Mn4CoGa (C2/m)

This crystal was built from Mn4FeGa (C2/m) by replacing Fe by Co.

Structure relaxed by PBEsol in the program GPAW. Relaxed separately: the machine-learned potential PET-OMat-S.

Computing times, on virtual CPUs of a shared Intel Xeon server
Method | k-points | One run
PBEsol (GPAW) | 12×12×8 | 15 min on 8 CPUs
PET-OMat-S | n/a | under 1 s on 1 CPU
PBEsol+DMFT (w2dynamics) | 10×10×8 | not given
One run is the wall time to compute the 6-atom cell from scratch, at fixed geometry with those k-points, plus any analysis of its bands, orbitals and charges, which differs between methods. DMFT's k-points and times are for primitive cells, which can have fewer atoms, and one run covers its bands and all the iterations of its loop.

The formation energy's elemental references include antiferromagnetic fcc Mn. The spins were started parallel, and another order may lie lower.

data_Mn4CoGa
_symmetry_space_group_name_H-M 'C2/m'
_symmetry_Int_Tables_number 12
_cell_length_a 7.972
_cell_length_b 3.621
_cell_length_c 4.974
_cell_angle_alpha 90
_cell_angle_beta 109.99
_cell_angle_gamma 90
loop_
_atom_site_label
_atom_site_fract_x
_atom_site_fract_y
_atom_site_fract_z
Mn1 0.3227 0 0.1469
Mn2 0.6569 0 0.321
Co1 0 0 0
Ga1 0 0 0.5

At 0 K, PET-OMat-S finds no imaginary vibration in a supercell of 48 atoms.

Property | Method and value
Formation energy (eV/atom) | PET-OMat-S gives −0.061
Volume per atom (Å³) | PET-OMat-S gives 11.82
Bulk modulus (GPa) | PET-OMat-S gives 68

Dynamical mean-field theory (PBEsol+DMFT in w2dynamics; U = 7.3 eV and J = 0.88 eV on Co d; U = 6 eV and J = 0.76 eV on Mn d) describes the paramagnet at 600 K. Such results depend on U and J. The paramagnet is a metal whose quasiparticles are damped, so its mass enhancement is rough. It has a mass enhancement of 3.0 and unscreened d moments of up to 1.7 μB.